Relaxed structures: Rb2CaCdF6

One point defect at a time was put into Rb2CaCdF6: Cd vacancy; Ca interstitial; He interstitial. The perfect cell has 40 atoms. Its lattice was held, and the atoms relaxed.

Rb2CaCdF6 (Fm-3m), relaxed in PBEsol (our DFT code):
{"group": "Fm-3m", "cell": {"a": 8.845}, "sites": [["Ca", "4a", 0, 0, 0], ["Cd", "4b", 0, 0, 0.5], ["F", "24e", 0, 0, 0.2499], ["Rb", "8c", 0.25, 0.25, 0.25]]}

Rb2CaCdF6 (Fm-3m), relaxed in LDA (SIESTA):
{"group": "Fm-3m", "cell": {"a": 8.699}, "sites": [["Ca", "4a", 0, 0, 0], ["Cd", "4b", 0, 0, 0.5], ["F", "24e", 0, 0, 0.2495], ["Rb", "8c", 0.25, 0.25, 0.25]]}

A neutral Cd vacancy in Rb2CaCdF6 (Fm-3m), 40-atom cell, spin-polarized, relaxed in r2SCAN (our DFT code):
{"group": "Pm-3m", "cell": {"a": 8.862}, "sites": [["Ca", "1a", 0, 0, 0], ["Ca", "3c", 0, 0.5, 0.5], ["Cd", "3d", 0, 0, 0.5], ["F", "6e", 0, 0, 0.2534], ["F", "6f", 0.2427, 0.5, 0.5], ["F", "12h", 0, 0.2479, 0.5], ["Rb", "8g", 0.268, 0.268, 0.268]]}

A neutral Cd vacancy in Rb2CaCdF6 (Fm-3m), 40-atom cell, spin-polarized, relaxed in PBEsol (our DFT code):
{"group": "Pm-3m", "cell": {"a": 8.845}, "sites": [["Ca", "1a", 0, 0, 0], ["Ca", "3c", 0, 0.5, 0.5], ["Cd", "3d", 0, 0, 0.5], ["F", "6e", 0, 0, 0.2534], ["F", "6f", 0.2415, 0.5, 0.5], ["F", "12h", 0, 0.2476, 0.5], ["Rb", "8g", 0.271, 0.271, 0.271]]}

A neutral Ca interstitial in Rb2CaCdF6 (Fm-3m), 40-atom cell, spin-polarized, relaxed in r2SCAN (our DFT code):
{"group": "Cmmm", "cell": {"a": 12.532, "b": 12.532, "c": 8.862}, "sites": [["Ca", "2d", 0, 0, 0.5], ["Ca", "4h", 0.2257, 0.5, 0.5], ["Ca", "4i", 0, 0.2565, 0], ["Cd", "4g", 0.2465, 0.5, 0], ["Cd", "4j", 0, 0.2387, 0.5], ["F", "8n", 0, 0.2584, 0.2436], ["F", "8o", 0.2458, 0.5, 0.2482], ["F", "8p", 0.1252, 0.1259, 0], ["F", "8p", 0.1261, 0.3756, 0], ["F", "8q", 0.1171, 0.3699, 0.5], ["F", "8q", 0.1415, 0.1113, 0.5], ["Rb", "4k", 0, 0, 0.1749], ["Rb", "4l", 0, 0.5, 0.2472], ["Rb", "8m", 0.25, 0.25, 0.2541]]}

A neutral Ca interstitial in Rb2CaCdF6 (Fm-3m), 40-atom cell, spin-polarized, relaxed in PBEsol (our DFT code):
{"group": "Cmmm", "cell": {"a": 12.509, "b": 12.509, "c": 8.845}, "sites": [["Ca", "2d", 0, 0, 0.5], ["Ca", "4h", 0.2285, 0.5, 0.5], ["Ca", "4i", 0, 0.2556, 0], ["Cd", "4g", 0.2459, 0.5, 0], ["Cd", "4j", 0, 0.242, 0.5], ["F", "8n", 0, 0.2528, 0.2433], ["F", "8o", 0.2442, 0.5, 0.2487], ["F", "8p", 0.1251, 0.3753, 0], ["F", "8p", 0.1255, 0.1259, 0], ["F", "8q", 0.1191, 0.3711, 0.5], ["F", "8q", 0.1378, 0.1113, 0.5], ["Rb", "4k", 0, 0, 0.1733], ["Rb", "4l", 0, 0.5, 0.2468], ["Rb", "8m", 0.25, 0.25, 0.2521]]}

A neutral Ca interstitial in Rb2CaCdF6 (Fm-3m), 40-atom cell, spin-polarized, relaxed in LDA (SIESTA):
{"group": "Cmmm", "cell": {"a": 12.302, "b": 12.302, "c": 8.699}, "sites": [["Ca", "2d", 0, 0, 0.5], ["Ca", "4h", 0.2277, 0.5, 0.5], ["Ca", "4i", 0, 0.2572, 0], ["Cd", "4g", 0.2483, 0.5, 0], ["Cd", "4j", 0, 0.2394, 0.5], ["F", "8n", 0, 0.2639, 0.2446], ["F", "8o", 0.248, 0, 0.2497], ["F", "8p", 0.1245, 0.1277, 0], ["F", "8p", 0.1266, 0.3757, 0], ["F", "8q", 0.1188, 0.3699, 0.5], ["F", "8q", 0.1403, 0.1136, 0.5], ["Rb", "4k", 0, 0, 0.1742], ["Rb", "4l", 0, 0.5, 0.2469], ["Rb", "8m", 0.25, 0.25, 0.2528]]}

A neutral He interstitial in Rb2CaCdF6 (Fm-3m), 40-atom cell, relaxed in r2SCAN (our DFT code):
{"group": "Cmmm", "cell": {"a": 12.532, "b": 12.532, "c": 8.862}, "sites": [["Ca", "4h", 0.2493, 0, 0.5], ["Ca", "4i", 0, 0.2521, 0], ["Cd", "4g", 0.249, 0.5, 0], ["Cd", "4j", 0, 0.2498, 0.5], ["F", "8n", 0, 0.2474, 0.2499], ["F", "8o", 0.2467, 0, 0.2492], ["F", "8p", 0.1232, 0.1235, 0], ["F", "8p", 0.1258, 0.3749, 0], ["F", "8q", 0.121, 0.3792, 0.5], ["F", "8q", 0.1354, 0.1362, 0.5], ["He", "2d", 0, 0, 0.5], ["Rb", "4k", 0, 0, 0.218], ["Rb", "4l", 0, 0.5, 0.2569], ["Rb", "8m", 0.25, 0.25, 0.2539]]}

A neutral He interstitial in Rb2CaCdF6 (Fm-3m), 40-atom cell, relaxed in PBEsol (our DFT code):
{"group": "Cmmm", "cell": {"a": 12.509, "b": 12.509, "c": 8.845}, "sites": [["Ca", "4h", 0.2491, 0, 0.5], ["Ca", "4i", 0, 0.2522, 0], ["Cd", "4g", 0.249, 0.5, 0], ["Cd", "4j", 0, 0.2499, 0.5], ["F", "8n", 0, 0.2474, 0.2496], ["F", "8o", 0.2464, 0, 0.2496], ["F", "8p", 0.1223, 0.1231, 0], ["F", "8p", 0.126, 0.3745, 0], ["F", "8q", 0.1207, 0.38, 0.5], ["F", "8q", 0.1364, 0.137, 0.5], ["He", "2d", 0, 0, 0.5], ["Rb", "4k", 0, 0, 0.216], ["Rb", "4l", 0, 0.5, 0.2588], ["Rb", "8m", 0.25, 0.25, 0.2549]]}
